Crystal record: Cu3TaTeSe3 (R3m)

This crystal was built from Cu3TaTe4 (P-43m) by replacing 75% of the Te by Se in an ordered pattern.

Structure relaxed by PBEsol in the program VASP. Also run on that structure: r2SCAN (GPAW). Relaxed separately: the machine-learned potential PET-OMat-S+D3(BJ).

Computing times, on virtual CPUs of a shared server
Method | k-points | One run
PBEsol (VASP) | 5×5×5 | not given
r2SCAN (GPAW) | 5×5×5 | 2.5 min on 2 CPUs
PET-OMat-S+D3(BJ) | n/a | under 1 s on 1 CPU
One run is the wall time to compute the 8-atom cell from scratch, at fixed geometry with those k-points, plus any analysis of its bands, orbitals and charges, which differs between methods.

Spin-orbit coupling is left out of the properties listed below, though the crystal holds Te.

The crystal is trigonal (R3m). Its primitive cell in POSCAR format:
Cu3TaTeSe3
1.0
5.6701 -0.055 0.055
-0.055 5.6701 0.055
0.055 0.055 5.6701
Cu Se Te Ta
3 3 1 1
Direct
0.0041 0.4998 0.9959
0.4998 0.0041 0.9959
0.0041 0.0041 0.5002
0.2517 0.76 0.7483
0.2517 0.2517 0.24
0.76 0.2517 0.7483
0.7268 0.7268 0.2732
0.0019 0.0019 0.9981

At 0 K, PBEsol finds no imaginary vibration at the zone centre.

Property | Method and value
Band gap (eV) | PBEsol gives 1.33, r2SCAN gives 1.53
Formation energy (eV/atom) | PBEsol gives −0.416, PET-OMat-S+D3(BJ) gives −0.357
Volume per atom (Å³) | PBEsol gives 22.78, PET-OMat-S+D3(BJ) gives 22.31
Bulk modulus (GPa) | PBEsol gives 39, PET-OMat-S+D3(BJ) gives 38
Harmonic-mean electron mass (m_e) | PBEsol gives 1.028
Harmonic-mean hole mass (m_e) | PBEsol gives 0.49
Shear modulus (GPa) | PBEsol gives 25, PET-OMat-S+D3(BJ) gives 24

In PBEsol the gap is indirect; the valence edge is mainly Cu d and Se p; the conduction edge is mainly Ta d and Cu d.